Cubic WCoCu4 from first principles

WCoCu4 was derived from NbIrCu4 (F-43m) by replacing Ir by Co, then replacing Nb by W.

Method
Our DFT code relaxed the cell in PBEsol, with our DFT code's soft PAW datasets, plane waves to 420 eV, Gaussian smearing of 0.1 eV. A copy was also relaxed with the hybrid HSE06 (our DFT code) and the machine-learned potential MACE-MPA-0.

Computing times, on virtual CPUs of a shared AMD EPYC server
Method | k-points | One run
PBEsol (our DFT code) | 10×10×10 | 49 s on 1 CPU
rMS-RPBEl (VASP) | 10×10×10 | not given
r2SCAN (Quantum ESPRESSO) | 10×10×10 | not given
HSE06 (our DFT code) | 8×8×8 | 2.4 min on 12 CPUs
MACE-MPA-0 | n/a | under 1 s on 1 CPU
One run is the wall time to compute the 6-atom cell from scratch, at fixed geometry with those k-points, plus any analysis of its bands, orbitals and charges, which differs between methods.

HSE06 tends to make a metal's bands too wide and its moments too large, so a GGA is often nearer to measurement. Bulk WCoCu4 was computed with parallel spins. At its relaxed geometry under PBEsol, the lower of two antiparallel starts ends within 15 meV per magnetic atom, so the true order is left open.

Structure
data_WCoCu4
_symmetry_space_group_name_H-M 'F-43m'
_symmetry_Int_Tables_number 216
_cell_length_a 6.564
_cell_length_b 6.564
_cell_length_c 6.564
_cell_angle_alpha 90
_cell_angle_beta 90
_cell_angle_gamma 90
loop_
_atom_site_label
_atom_site_fract_x
_atom_site_fract_y
_atom_site_fract_z
Cu1 0.1247 0.1247 0.6247
W1 0 0 0
Co1 0.25 0.25 0.25

Properties
Property | Method and value
Formation energy (eV/atom) | PBEsol gives 0.301, HSE06 gives 0.396, MACE-MPA-0 gives 0.312
Spin moment per atom (μB) | PBEsol gives 0.12, HSE06 gives 0.19
Volume per atom (Å³) | PBEsol gives 11.78, HSE06 gives 12.49, MACE-MPA-0 gives 11.94
Bulk modulus (GPa) | MACE-MPA-0 gives 204

It has no band gap in PBEsol, and the states at the Fermi level are mainly Co d and W d. It has none in HSE06 either.

Stability
At 0 K, MACE-MPA-0 finds no imaginary vibration in a supercell of 48 atoms. In PBEsol it is unstable against its elements.